Trigonal SrScZn2Ga2 from first principles

SrScZn2Ga2 was derived from SrYZn2Ga2 (P-3m1) by replacing Y by Sc.

Method
The DFT code relaxed the cell in PBEsol, with the DFT code's soft PAW datasets, plane waves to 420 eV, Gaussian smearing of 0.1 eV. A copy was also relaxed with the hybrid HISS, the machine-learned potential PET-OMat-S and r2SCAN.

Computing times, on virtual CPUs of a shared AMD EPYC server
Method | k-points | One run
PBEsol | 10×10×5 | 11 s on 1 CPU
r2SCAN | 10×10×5 | 28 s on 1 CPU
HISS | 8×8×4 | 2.2 min on 6 CPUs
PET-OMat-S | n/a | under 1 s on 1 CPU
One run is the wall time to compute the 6-atom cell from scratch, at fixed geometry with those k-points, plus any analysis of its bands, orbitals and charges, which differs between methods.

HISS tends to make a metal's bands too wide and its moments too large, so a GGA is often nearer to measurement. HISS is a doubly range-separated hybrid on PBE, with exact exchange only at middle range. The density of states is a broadened average over interpolated bands, and can be 20% or more from the value at the Fermi level itself.

Structure
The crystal is trigonal (P-3m1). Its primitive cell in POSCAR format:
SrScZn2Ga2
1.0
4.3464 0 0
-2.1732 3.7641 0
0 0 7.447
Zn Ga Sr Sc
2 2 1 1
Direct
0.3333 0.6667 0.3112
0.6667 0.3333 0.6888
0.3333 0.6667 0.6967
0.6667 0.3333 0.3033
0 0 0
0 0 0.5

Stability
At 0 K, PBEsol finds no imaginary vibration at the zone centre.

Properties
Property | PBEsol | HISS | PET-OMat-S | r2SCAN
Formation energy (eV/atom) | −0.502 | n/a | −0.482 | −0.549
Volume per atom (Å³) | 20.31 | 21.13 | 21.42 | 20.86
Bulk modulus (GPa) | 62 | n/a | 51 | 62
Density of states at E_F (states/eV per atom) | 0.42 | 0.31 | n/a | 0.37
Shear modulus (GPa) | 46 | n/a | 38 | 46
Debye temperature from elasticity (K) | 348 | n/a | 318 | 350
Highest phonon at Γ (cm⁻¹) | 226 | n/a | 209 | 226

It has no band gap in PBEsol. It has none in HISS either.